Crystal record: PbCaZrNbO6 (F-43m)

This crystal was modelled from SrCaZrTiO6 (F-43m) by replacing Sr by Pb, then replacing Ti by Nb.

How was it computed?
VASP relaxed the cell in PBE, with PBE PAW potentials (O, Ca_sv, Zr_sv, Nb_sv, Pb_d), a 520 eV cutoff, Gaussian smearing of 0.1 eV. A copy was also relaxed with the machine-learned potential SevenNet-0.

Computing times, on virtual CPUs of a shared server
Method | k-points | One run
PBE (VASP) | 7×7×7 | 2 min on 1 CPU
SevenNet-0 | n/a | under 1 s on 1 CPU
One run is the wall time to compute the 10-atom cell from scratch, at fixed geometry with those k-points, plus any analysis of its bands, orbitals and charges, which differs between methods.

A machine-learned potential finds that this structure, once disturbed, distorts and gains at least 62 meV per atom. The density of states is a broadened average over interpolated bands, and can be 20% or more from the value at the Fermi level itself.

Where are the atoms?
The crystal is cubic (F-43m). Its primitive cell in extended XYZ format, in Å:
10
Lattice="0 4.1081 4.1081 4.1081 0 4.1081 4.1081 4.1081 0" pbc="T T T"
O 2.013 4.108 4.108
O 6.203 4.108 4.108
O 4.108 2.013 4.108
O 4.108 6.203 4.108
O 4.108 4.108 2.013
O 4.108 4.108 6.203
Ca 2.054 2.054 2.054
Nb 0 0 0
Pb 6.162 6.162 6.162
Zr 4.108 4.108 4.108

What is known of its stability?
At 0 K, SevenNet-0 finds it unstable, with imaginary vibration at the zone centre (down to 164i cm⁻¹).

What does the calculation predict?
Property | PBE | SevenNet-0
Formation energy (eV/atom) | −2.580 | −2.527
Volume per atom (Å³) | 13.87 | 14.14
Density of states at E_F (states/eV per atom) | 0.33 | n/a

It has no band gap in PBE.